Computed properties of Ba2AgCuAl6 (R-3m)

This crystal was derived from Ba2PdCuAl6 (R-3m) by replacing Pd by Ag.

How was it computed?
Structure relaxed by r2SCAN in our DFT code. Relaxed separately: PBEsol (our DFT code) and the machine-learned potential PET-OMat-S.

Computing times, on virtual CPUs of a shared AMD EPYC server
Method | k-points | One run
r2SCAN (our DFT code) | 6×6×6 | 64 s on 1 CPU
r2SCAN (GPAW) | 6×6×6 | not given
PBEsol (our DFT code) | 6×6×6 | 23 s on 1 CPU
r2SCAN+rVV10+SOC (our DFT code) | 6×6×6 | 47 s on 2 CPUs
OFR2 (VASP) | 6×6×6 | not given
HSE06 (our DFT code) | 6×6×6 | 38 s on 6 CPUs
HISS (our DFT code) | 6×6×6 | 40 s on 6 CPUs
PET-OMat-S | n/a | under 1 s on 1 CPU
One run is the wall time to compute the 10-atom cell from scratch, at fixed geometry with those k-points, plus any analysis of its bands, orbitals and charges, which differs between methods.

A machine-learned potential finds that this structure, once disturbed, distorts and gains at least 22 meV per atom. The density of states is a broadened average over interpolated bands, and can be 20% or more from the value at the Fermi level itself.

Where are the atoms?
The crystal is trigonal, R-3m (No. 166, hexagonal axes), with a = 6.713 Å, c = 18.157 Å. Its sites are Al 18h (0.2050, 0.4100, 0.0499); Cu 3b (0, 0, 1/2); Ag 3a (0, 0, 0); Ba 6c (0, 0, 0.2029).

What is known of its stability?
At 0 K, PBEsol finds it unstable, with imaginary vibration at the zone centre (down to 53i cm⁻¹).

What does the calculation predict?
Property | r2SCAN | PBEsol | PET-OMat-S
Formation energy (eV/atom) | −0.167 | −0.146 | −0.137
Volume per atom (Å³) | 23.62 | 23.00 | 23.87
Bulk modulus (GPa) | n/a | 56 | 51
Density of states at E_F (states/eV per atom) | 0.32 | 0.36 | n/a
Shear modulus (GPa) | n/a | 30 | 14
Debye temperature from elasticity (K) | n/a | 303 | 214
Highest phonon at Γ (cm⁻¹) | n/a | 432 | 412

It has no band gap in r2SCAN. It has none in HSE06 or HISS either.